Relaxed structures: ZrC

Films of ZrC with (11-20) faces were cut to different thicknesses. Each has the bulk's composition, and bare surfaces. The in-plane lattice was held at the bulk's, and all atoms relaxed.

ZrC (R3m), relaxed in PBE (Quantum ESPRESSO):
{"group": "R3m", "cell": {"a": 3.305, "c": 17.059}, "sites": [["C", "3a", 0, 0, 0.124], ["C", "3a", 0, 0, 0.2933], ["Zr", "3a", 0, 0, 0.7042], ["Zr", "3a", 0, 0, 0.8784]]}

The (11-20) surface of ZrC (R3m), 4.9 Å film, relaxed in PBE (Quantum ESPRESSO):
12
Lattice="5.9994 0.0015 0 -1.8197 5.4237 0 0 0 16.2962" pbc="T T F"
C 0.381 1.03 6.568
Zr 1.017 3.088 6.552
Zr 3.974 4.364 6.65
C 2.873 2.454 7.41
Zr 1.972 0.515 8.148
Zr 4.88 1.539 8.148
C -0.491 3.727 8.148
C 2.226 4.9 8.148
C 2.873 2.454 8.886
Zr 3.974 4.364 9.646
C 0.381 1.03 9.728
Zr 1.017 3.088 9.745

The (11-20) surface of ZrC (R3m), 6.6 Å film, relaxed in PBE (Quantum ESPRESSO):
16
Lattice="5.9994 0.0015 0 -1.8197 5.4237 0 0 0 17.9444" pbc="T T F"
Zr 1.034 3.105 6.531
C 0.392 1.033 6.646
Zr 3.942 4.358 6.596
C 2.844 2.442 7.344
C 2.198 4.912 7.681
Zr 4.832 1.568 8.121
C -0.519 3.751 8.056
Zr 1.994 0.532 8.167
Zr 1.084 3.244 9.777
Zr 3.922 4.28 9.824
C 0.391 1.039 9.888
C 3.108 2.2 10.263
C 1.934 5.154 10.6
Zr 4.852 1.646 11.349
C -0.517 3.744 11.298
Zr 1.944 0.393 11.414

The (11-20) surface of ZrC (R3m), 8.2 Å film, relaxed in PBE (Quantum ESPRESSO):
20
Lattice="5.9994 0.0015 0 -1.8197 5.4237 0 0 0 19.5925" pbc="T T F"
Zr 0.914 3.095 6.494
Zr 4.029 4.415 6.539
C 0.41 1.045 6.592
C 2.591 3.077 7.893
C -0.493 3.765 8.047
C 2.356 4.529 8.058
Zr 1.945 0.614 8.2
Zr 4.842 1.505 8.196
C 0.334 1.036 9.796
C 3.226 1.693 9.796
Zr 1.054 3.27 9.796
Zr 3.997 4.163 9.796
Zr 1.945 0.614 11.392
Zr 4.842 1.505 11.397
C -0.493 3.765 11.546
C 2.356 4.529 11.535
C 2.591 3.077 11.7
C 0.41 1.045 13.001
Zr 0.914 3.095 13.099
Zr 4.029 4.415 13.054

The (11-20) surface of ZrC (R3m), 9.9 Å film, relaxed in PBE (Quantum ESPRESSO):
24
Lattice="5.9994 0.0015 0 -1.8197 5.4237 0 0 0 21.2406" pbc="T T F"
Zr 0.923 3.069 6.429
C 0.279 1.052 6.602
Zr 3.814 4.37 6.675
C 2.764 2.422 7.194
C -0.529 3.762 8.027
C 2.196 4.854 8.005
Zr 1.947 0.582 8.088
Zr 4.773 1.619 8.189
Zr 1.23 3.305 9.688
C 0.456 1.09 9.811
C 3.192 2.09 9.939
Zr 4.034 4.338 9.88
C 2.282 4.801 11.301
Zr 4.944 1.626 11.361
C -0.454 3.802 11.43
Zr 2.14 0.593 11.552
Zr 3.863 4.331 13.052
C 0.381 1.05 13.214
C 3.106 2.142 13.236
Zr 1.037 3.294 13.153
C 1.854 5.134 14.047
Zr 4.724 1.658 14.566
C -0.631 3.764 14.639
Zr 1.832 0.357 14.811
